Trigonal NbPtS3Se from first principles

This crystal was derived from TaPtS3Se (P3m1; itself made from PtS2 by substitution) by replacing Ta by Nb.

The geometry is from r2SCAN+rVV10 (500 eV cutoff) under symmetry constraints. Values from rVV10 follow a separate relaxation.

Computing times, on virtual CPUs of a shared AMD EPYC server
Method | k-points | One run
r2SCAN+rVV10 | 12×12×3 | 59 s on 1 CPU
rVV10 | 12×12×3 | 38 s on 1 CPU
r2SCAN | 12×12×3 | 40 s on 1 CPU
HSE06 | 10×10×3 | 2.4 min on 4 CPUs
One run is the wall time to compute the 6-atom cell from scratch, at fixed geometry with those k-points, plus any analysis of its bands, orbitals and charges, which differs between methods.

The formation energy's elemental references include the S8 molecule. The density of states is a broadened average over interpolated bands, and can be 20% or more from the value at the Fermi level itself.

The crystal is trigonal (P3m1). Its primitive cell in extended XYZ format, in Å:
6
Lattice="3.4943 0 0 -1.7471 3.0261 0 0 0 11.378" pbc="T T T"
S 1.747 1.009 1.212
S 0 0 10.071
S 1.747 1.009 7.262
Se 0 0 4.145
Nb 0 2.017 5.803
Pt 0 2.017 11.33

Property | r2SCAN+rVV10 | rVV10
Formation energy (eV/atom) | −0.809 | −0.705
Volume per atom (Å³) | 20.05 | 20.54
Bulk modulus (GPa) | 46 | 48
Density of states at E_F (states/eV per atom) | 0.38 | 0.43
Shear modulus (GPa) | 30 | 29
Highest phonon at Γ (cm⁻¹) | n/a | 342

It has no band gap in r2SCAN+rVV10, and the states at the Fermi level are mainly Nb d. It has none in HSE06 either.

At 0 K, rVV10 finds no imaginary vibration at the zone centre.